Relaxed structures: TiSn3O8

In TiSn3O8 at 3 GPa, every Ti atom was replaced by C or Hf. Each began in the structure of TiSn3O8, and the atoms and the lattice relaxed at 3 GPa within its symmetry.

TiSn3O8 (Fmm2), at 3 GPa, relaxed in PBE (CP2K):
{"group": "Fmm2", "cell": {"a": 6.277, "b": 14.872, "c": 13.979}, "sites": [["O", "8b", 0.25, 0.25, 0.4747], ["O", "8c", 0, 0.0956, 0.8977], ["O", "8c", 0, 0.1221, 0.1262], ["O", "8d", 0.2364, 0, 0.7492], ["Sn", "4a", 0, 0, 0.1798], ["Sn", "8c", 0, 0.1801, 0.0018], ["Ti", "4a", 0, 0, 0.8211]]}

HfSn3O8 (Fmm2), at 3 GPa, relaxed in PBE (CP2K):
{"group": "Fmm2", "cell": {"a": 6.365, "b": 14.835, "c": 14.584}, "sites": [["Hf", "4a", 0, 0, 0.1802], ["O", "8b", 0.25, 0.25, 0.0172], ["O", "8c", 0, 0.1011, 0.1008], ["O", "8c", 0, 0.1207, 0.8788], ["O", "8d", 0.2467, 0, 0.2538], ["Sn", "4a", 0, 0, 0.8246], ["Sn", "8c", 0, 0.1807, 0.997]]}
